Monoclinic NaNiMn3O8 from first principles

The starting structure is that of NaFeTi3O8 (Cm), with Fe replaced by Ni, and Ti replaced by Mn.

VASP relaxed the atoms and the lattice in PBE+U, with PBE PAW potentials (O, Na_pv, Mn_pv, Ni_pv), a 520 eV cutoff, Gaussian smearing of 0.05 eV, U = 3.9 eV on Mn d, U = 6.2 eV on Ni d and 6×6×4 k-points along the computed cell's own vectors. r2SCAN was run once at that geometry, with no U, from the same starting spins. The spins are collinear and spin–orbit coupling is left out, so no moment has an orbital part. An atom's moment is the part within a sphere round it, so the atoms' moments needn't add up to the cell's. In a test, such moments on V to Ni lay typically 0.2 to 0.4 μB from measured ordered moments. In a test, a search of spin orders like the one below ended with antiparallel spins for three in four known antiferromagnets, and with parallel ones for seven in eight ferromagnets.

Computing times, on virtual CPUs of a shared server
Method | k-points | Work | Runs | Total CPU time
PBE+U (VASP) | 6×6×4 | 1 cell of 13 atoms, relaxed | 16 | 24 h
r2SCAN (VASP) | 6×6×4 | 1 cell of 13 atoms, fixed geometry | 1 | 50 min
A total includes any relaxation, mostly from another method's geometry, and further runs for band edges, spin states, other properties or references, whose cells and meshes can differ.

In a metal, r2SCAN tends to overstate moments. The PBE+U formation energy is against the pure elements, each relaxed by the same method but with no U on Mn or Ni. It includes the fitted corrections of Wang et al. (2021) that the Materials Project uses: −0.687 eV for each O, −1.668 eV for each Mn and −2.541 eV for each Ni. In a test on known compounds, such values lay typically 0.05 eV per atom from measured enthalpies, and over 0.18 in one case of ten. It doesn't show whether the crystal is stable against other compounds.

The crystal is monoclinic (Cm). Its 13-atom cell in POSCAR format:
NaNiMn3O8
1.0
6.0634 -1.9266 -0.0306
6.0634 1.9266 -0.0306
-1.9416 0 6.0178
O Na Mn Ni
8 1 3 1
Direct
0.4449 0.4449 0.6326
0.5613 0.5613 0.3761
0.3799 0.3799 0.0143
0.621 0.621 0.0079
0.2372 0.2372 0.3349
0.7632 0.7632 0.6512
0.1383 0.1383 0.7233
0.861 0.861 0.2951
0.99 0.99 0.9622
0.3952 0.3952 0.3072
0.6077 0.6077 0.6962
0.7048 0.7048 0.3009
0.2955 0.2955 0.698

Spin moments in μB, in the same order of atoms:
PBE+U: −0.09 −0.12 −0.29 −0.17 −0.14 −0.17 −0.25 −0.15 0.00 3.22 3.30 3.28 1.56
r2SCAN: 0.03 0.00 −0.11 0.02 −0.04 −0.04 −0.07 −0.04 0.00 2.91 3.00 2.97 1.16

Net spin moment of the 13-atom cell: PBE+U gives 10.00 μB, r2SCAN gives 10.00 μB
Formation energy: PBE+U gives −1.603 eV/atom
Volume: PBE+U gives 10.80 Å³ per atom

In PBE+U the state given has parallel spins, and no gap or one of under 0.1 eV. Its spins started with sizes of 5 μB on Mn and 3 μB on Ni. The crystal was first relaxed from a start with parallel spins, and two other patterns of signs were then tried at that geometry. The first state is the one given. The nearest other had antiparallel spins that cancel, and lay 82 meV per atom of Mn or Ni above it. An order that wasn't tried may lie lower. The relaxation kept the symmetry of the atoms and their starting spins. Any distortions of under 0.02 Å were then averaged out.